Computed properties of RuCo3Si8 (C2/m)

The starting structure is that of CoSi2 (Fm-3m), with 1/4 of the Co replaced by Ru in one ordered arrangement.

We optimised the atoms and lattice with plane-wave PBE in GPAW, keeping the symmetry.

Computing times, on virtual CPUs of a shared server
Method | k-points | One run
PBE (GPAW) | 8×8×5 | 3 min on 8 CPUs
One run is the wall time to compute the 12-atom cell from scratch, at fixed geometry with those k-points, plus any analysis of its bands, orbitals and charges, which differs between methods.

A machine-learned potential finds that this structure, once disturbed, distorts and gains at least 33 meV per atom. The density of states is a broadened average over interpolated bands, and can be 20% or more from the value at the Fermi level itself. The properties listed below are for a state with no moment on Co.

The crystal is monoclinic (C2/m). Its primitive cell in extended XYZ format, in Å:
12
Lattice="6.3973 -1.9056 0.0834 6.3973 1.9056 0.0834 -1.0774 0 6.623" pbc="T T T"
Si 9.839 0 2.994
Si 5.159 0 2.033
Si 6.558 0 4.757
Si 1.879 0 3.796
Si 3.002 0 6.268
Si 11.099 0 5.627
Si 0.618 0 1.163
Si 8.716 0 0.522
Co 2.874 0 1.666
Co 8.843 0 5.123
Co 6.397 0 0.083
Ru -0.539 0 3.312

Formation energy (eV/atom): PBE gives −0.391
Volume per atom (Å³): PBE gives 13.48
Density of states within 0.4 eV of E_F (states/eV per atom): PBE gives 0.43

It has no band gap in PBE, and the states at the Fermi level are mainly Co d and Si p. The machine-learned potential SevenNet-0 has no result, as it relaxes the crystal to another structure.